Relaxed structures: ZrW2O8

In ZrW2O8, every Zr atom was replaced by Ti or Sn. Each began in the structure of ZrW2O8, and the atoms and the lattice relaxed within its symmetry.

ZrW2O8 (P-3m1), unstable to distortion according to a learned potential, relaxed in rev-vdW-DF2 (VASP):
{"group": "P-3m1", "cell": {"a": 5.952, "c": 5.855}, "sites": [["O", "2d", "1/3", "2/3", 0.5981], ["O", "6i", 0.1667, 0.3334, 0.2012], ["W", "2d", "1/3", "2/3", 0.3002], ["Zr", "1a", 0, 0, 0]]}

ZrW2O8 (P-3m1), unstable to distortion according to a learned potential, relaxed in r2SCAN+D3(BJ) (VASP) (doubtful: it relaxed to a cell whose proportions differ from the given one's by over 8%):
{"group": "P-3m1", "cell": {"a": 5.931, "c": 5.729}, "sites": [["O", "2d", "1/3", "2/3", 0.6066], ["O", "6i", 0.167, 0.3339, 0.2043], ["W", "2d", "1/3", "2/3", 0.3042], ["Zr", "1a", 0, 0, 0]]}

TiW2O8 (P-3m1), unstable to distortion according to a learned potential, relaxed in rev-vdW-DF2 (VASP):
{"group": "P-3m1", "cell": {"a": 5.712, "c": 5.97}, "sites": [["O", "2d", "1/3", "2/3", 0.5802], ["O", "6i", 0.1605, 0.3211, 0.1876], ["Ti", "1a", 0, 0, 0], ["W", "2d", "1/3", "2/3", 0.2875]]}

TiW2O8 (P-3m1), unstable to distortion according to a learned potential, relaxed in r2SCAN+D3(BJ) (VASP):
{"group": "P-3m1", "cell": {"a": 5.681, "c": 5.897}, "sites": [["O", "2d", "1/3", "2/3", 0.5841], ["O", "6i", 0.1606, 0.3213, 0.1892], ["Ti", "1a", 0, 0, 0], ["W", "2d", "1/3", "2/3", 0.2897]]}

SnW2O8 (P-3m1), unstable to distortion according to a learned potential, relaxed in rev-vdW-DF2 (VASP):
{"group": "P-3m1", "cell": {"a": 5.869, "c": 5.885}, "sites": [["O", "2d", "1/3", "2/3", 0.5915], ["O", "6i", 0.1643, 0.3287, 0.1993], ["Sn", "1a", 0, 0, 0], ["W", "2d", "1/3", "2/3", 0.2952]]}

TiW2O8 (P-3m1), held on the lattice of ZrW2O8, relaxed in HSE06+D3 (VASP):
{"group": "P-3m1", "cell": {"a": 5.883, "c": 6.189}, "sites": [["O", "2d", "1/3", "2/3", 0.535], ["O", "6i", 0.1638, 0.3275, 0.17], ["Ti", "1a", 0, 0, 0], ["W", "2d", "1/3", "2/3", 0.2585]]}

TiW2O8 (P-3m1), held on the lattice of ZrW2O8, relaxed in rev-vdW-DF2 (VASP):
{"group": "P-3m1", "cell": {"a": 5.952, "c": 5.855}, "sites": [["O", "2d", "1/3", "2/3", 0.5685], ["O", "6i", 0.1635, 0.3269, 0.1802], ["Ti", "1a", 0, 0, 0], ["W", "2d", "1/3", "2/3", 0.2714]]}

TiW2O8 (P-3m1), held on the lattice of ZrW2O8, relaxed in r2SCAN+D3(BJ) (VASP) (doubtful: it relaxed to a cell whose proportions differ from the given one's by over 8%):
{"group": "P-3m1", "cell": {"a": 5.93, "c": 5.735}, "sites": [["O", "2d", "1/3", "2/3", 0.5758], ["O", "6i", 0.1637, 0.3273, 0.1825], ["Ti", "1a", 0, 0, 0], ["W", "2d", "1/3", "2/3", 0.2745]]}
